Monoclinic TaNb2MoAs8 from first principles

The starting structure is that of NbAs2 (C2/m), with 1/4 of the Nb replaced by Ta and 1/4 of the Nb replaced by Mo in one ordered arrangement.

Method
The geometry is from PBEsol (GPAW, 500 eV cutoff) under symmetry constraints. Values from the machine-learned potential PET-OMAD-S follow a separate relaxation.

Computing times, on virtual CPUs of a shared server
Method | k-points | One run
PBEsol (GPAW) | 9×9×3 | 4.7 min on 8 CPUs
SCAN (VASP) | 9×9×3 | not given
PET-OMAD-S | n/a | under 1 s on 1 CPU
One run is the wall time to compute the 12-atom cell from scratch, at fixed geometry with those k-points, plus any analysis of its bands, orbitals and charges, which differs between methods.

The density of states is a broadened average over interpolated bands, and can be 20% or more from the value at the Fermi level itself.

Properties
Property | Method and value
Formation energy (eV/atom) | PBEsol gives −0.499, PET-OMAD-S gives −0.500
Bulk modulus (GPa) | PET-OMAD-S gives 132
Density of states within 0.4 eV of E_F (states/eV per atom) | PBEsol gives 0.29

Stability
At 0 K, PET-OMAD-S finds no imaginary vibration in a supercell of 24 atoms.

Structure
The crystal is monoclinic (Cm). Its primitive cell in POSCAR format:
TaNb2MoAs8
1.0
0 -3.3507 0
-6.7878 1.6754 0.014
1.1332 0 -9.2029
As Nb Mo Ta
8 2 1 1
Direct
0.2369 0.4738 0.3794
0.2645 0.529 0.1227
0.4463 0.8925 0.8485
0.0517 0.1033 0.6485
0.7361 0.4722 0.8765
0.7671 0.5343 0.6203
0.9441 0.8882 0.3536
0.5543 0.1086 0.1503
0.0976 0.1953 0.9408
0.5982 0.1965 0.4425
0.4015 0.8029 0.5581
0.9017 0.8034 0.059